Relaxed structures: MgO

One point defect at a time was put into MgO: O vacancy; Mg vacancy; He interstitial. The perfect cell has 32 atoms. Its lattice was held, and the atoms relaxed.

A neutral O vacancy in MgO (Fm-3m), 32-atom cell, relaxed in r2SCAN+rVV10 (VASP):
{"group": "Im-3m", "cell": {"a": 8.37}, "sites": [["Mg", "8c", 0.25, 0.25, 0.25], ["Mg", "12d", 0, 0.25, 0.5], ["Mg", "12e", 0, 0, 0.2513], ["O", "6b", 0, 0, 0.5], ["O", "24h", 0, 0.2507, 0.2507]]}

A neutral O vacancy in MgO (Fm-3m), 32-atom cell, relaxed in rev-vdW-DF2 (VASP):
{"group": "Im-3m", "cell": {"a": 8.44}, "sites": [["Mg", "8c", 0.25, 0.25, 0.25], ["Mg", "12d", 0, 0.25, 0.5], ["Mg", "12e", 0, 0, 0.2512], ["O", "6b", 0, 0, 0.5], ["O", "24h", 0, 0.2506, 0.2506]]}

A neutral Mg vacancy in MgO (Fm-3m), 32-atom cell, spin-polarized, relaxed in r2SCAN+rVV10 (VASP):
{"group": "Im-3m", "cell": {"a": 8.37}, "sites": [["Mg", "6b", 0, 0, 0.5], ["Mg", "24h", 0, 0.2456, 0.2456], ["O", "8c", 0.25, 0.25, 0.25], ["O", "12d", 0, 0.25, 0.5], ["O", "12e", 0, 0, 0.2609]]}

A neutral Mg vacancy in MgO (Fm-3m), 32-atom cell, spin-polarized, relaxed in rev-vdW-DF2 (VASP):
{"group": "Im-3m", "cell": {"a": 8.44}, "sites": [["Mg", "6b", 0, 0, 0.5], ["Mg", "24h", 0, 0.2452, 0.2452], ["O", "8c", 0.25, 0.25, 0.25], ["O", "12d", 0, 0.25, 0.5], ["O", "12e", 0, 0, 0.2617]]}

A neutral He interstitial in MgO (Fm-3m), 32-atom cell, relaxed in r2SCAN+rVV10 (VASP):
{"group": "I-43m", "cell": {"a": 8.37}, "sites": [["He", "2a", 0, 0, 0], ["Mg", "8c", 0.1297, 0.1297, 0.8703], ["Mg", "24g", 0.1242, 0.3749, 0.6251], ["O", "8c", 0.1323, 0.1323, 0.1323], ["O", "24g", 0.1242, 0.1242, 0.6247]]}

A neutral He interstitial in MgO (Fm-3m), 32-atom cell, relaxed in rev-vdW-DF2 (VASP):
{"group": "I-43m", "cell": {"a": 8.44}, "sites": [["He", "2a", 0, 0, 0], ["Mg", "8c", 0.1302, 0.1302, 0.8698], ["Mg", "24g", 0.1243, 0.3749, 0.6251], ["O", "8c", 0.1323, 0.1323, 0.1323], ["O", "24g", 0.1242, 0.1242, 0.6246]]}
